Relaxed structures: NbSSe

Biaxial strain was applied to a sheet of NbSSe in its plane. Positive strain is tensile. Only the atoms relaxed in the strained cells.

A sheet of NbSSe, -0.75% biaxial strain in its plane, relaxed in PBE (GPAW):
3
Lattice="3.3816 0 0 -1.6908 2.9286 0 0 0 16.2443" pbc="T T F"
S 1.691 0.976 6.498
Nb 0 0 8.008
Se 1.691 0.976 9.746

A sheet of NbSSe, +0.75% biaxial strain in its plane, relaxed in PBE (GPAW):
3
Lattice="3.4327 0 0 -1.7164 2.9728 0 0 0 16.2443" pbc="T T F"
S 1.716 0.991 6.515
Nb 0 0 8.006
Se 1.716 0.991 9.73

A sheet of NbSSe, +1.5% biaxial strain in its plane, relaxed in PBE (GPAW):
3
Lattice="3.4583 0 0 -1.7291 2.995 0 0 0 16.2443" pbc="T T F"
S 1.729 0.998 6.524
Nb 0 0 8.005
Se 1.729 0.998 9.723
